Computed properties of Y2AsPSe8 (I-4m2)

This crystal was modelled from YAsO4 (I41/amd) by replacing 50% of the As by P in an ordered pattern, then replacing O by Se.

Method
VASP relaxed the cell in PBEsol, with PBE PAW potentials (P, As, Se, Y_sv), a 520 eV cutoff, Gaussian smearing of 0.1 eV. A copy was also relaxed with the machine-learned potential SevenNet-l3i5 and LAK (VASP).

Computing times, on virtual CPUs of a shared server
Method | k-points | One run
PBEsol (VASP) | 6×6×6 | 4.2 min on 2 CPUs
LAK (VASP) | 6×6×6 | 4.4 min on 16 CPUs
SevenNet-l3i5 | n/a | under 1 s on 1 CPU
One run is the wall time to compute the 12-atom cell from scratch, at fixed geometry with those k-points, plus any analysis of its bands, orbitals and charges, which differs between methods.

A machine-learned potential finds that this structure, once disturbed, distorts and gains at least 24 meV per atom. The density of states is a broadened average over interpolated bands, and can be 20% or more from the value at the Fermi level itself. The orbitals' densities at the program's own Fermi level add up to more than the PBEsol density of states. Two such values in three are over 10% too low, and some by half. The formation energy's elemental references include orthorhombic P.

Structure
The crystal is tetragonal (I-4m2). Its primitive cell in fractional coordinates:
a, b, c = 7.619, 7.619, 7.619 Å; α, β, γ = 104.64°, 104.64°, 119.63°
Se 0.4774 0.2889 0.1885
Se 0.0535 0.373 0.3195
Se 0.0535 0.734 0.6805
Se 0.1004 0.2889 0.8115
Se 0.7111 0.8996 0.1885
Se 0.266 0.9465 0.3195
Se 0.627 0.9465 0.6805
Se 0.7111 0.5226 0.8115
P 0.25 0.75 0.5
As 0.5 0.5 0
Y 0.75 0.25 0.5
Y 0 0 0

Stability
At 0 K, SevenNet-l3i5 finds it unstable, with imaginary vibration at the zone centre (down to 31i cm⁻¹).

Properties
Method | Formation energy (eV/atom) | Volume per atom (Å³) | Bulk modulus (GPa) | Density of states within 0.4 eV of E_F (states/eV per atom)
PBEsol | −0.691 | 27.69 | n/a | 0.26
SevenNet-l3i5 | −0.727 | 29.81 | 35 | n/a
LAK | n/a | 29.46 | n/a | 0.09

It has no band gap in PBEsol, and the states at the Fermi level are mainly Se p.